Computed properties of Zn6Ag2B (Fm-3m)

Zn6Ag2B was modelled from Pd6Ag2B (I4/mmm) by replacing Pd by Zn.

Structure relaxed by r2SCAN in our DFT code. Relaxed separately: PBEsol (our DFT code), the machine-learned potential PET-MAD-S 1.6 and BEEF-vdW (VASP).

Computing times, on virtual CPUs of a shared AMD EPYC server
Method | k-points | One run
r2SCAN (our DFT code) | 8×8×8 | 46 s on 1 CPU
PBEsol (our DFT code) | 8×8×8 | 24 s on 1 CPU
BEEF-vdW (VASP) | 8×8×8 | not given
SCAN (GPAW) | 8×8×8 | not given
HSE06 (our DFT code) | 8×8×8 | 33 s on 12 CPUs
PET-MAD-S 1.6 | n/a | under 1 s on 1 CPU
One run is the wall time to compute the 9-atom cell from scratch, at fixed geometry with those k-points, plus any analysis of its bands, orbitals and charges, which differs between methods.

A machine-learned potential finds that this structure, once disturbed, distorts and gains at least 20 meV per atom. BEEF-vdW is a GGA with nonlocal correlation for dispersion forces, fitted with surface chemistry in mind. The density of states is a broadened average over interpolated bands, and can be 20% or more from the value at the Fermi level itself.

Property | Method and value
Formation energy (eV/atom) | r2SCAN gives 0.198, PBEsol gives 0.187, PET-MAD-S 1.6 gives 0.163, BEEF-vdW gives 0.190
Volume per atom (Å³) | r2SCAN gives 14.54, PBEsol gives 14.22, PET-MAD-S 1.6 gives 14.47, BEEF-vdW gives 15.65
Density of states at E_F (states/eV per atom) | r2SCAN gives 0.35, PBEsol gives 0.37, BEEF-vdW gives 0.38

It has no band gap in r2SCAN. It has none in HSE06 either.

At 0 K, PBEsol finds it unstable against strain, though PBEsol in the program Quantum ESPRESSO finds no imaginary vibration at the zone centre. In r2SCAN it is unstable against its elements.

The crystal is cubic (Fm-3m). Its primitive cell in extended XYZ format, in Å:
9
Lattice="-2.8493 2.8493 4.0296 2.8493 -2.8493 4.0296 2.8493 2.8493 -4.0296" pbc="T T T"
B 0 0 0
Zn 0 0 2.128
Zn 0 0 5.932
Zn 1.504 1.504 0
Zn 1.345 1.345 4.03
Zn 1.345 -1.345 4.03
Zn -1.345 1.345 4.03
Ag 0 2.849 2.015
Ag 2.849 0 2.015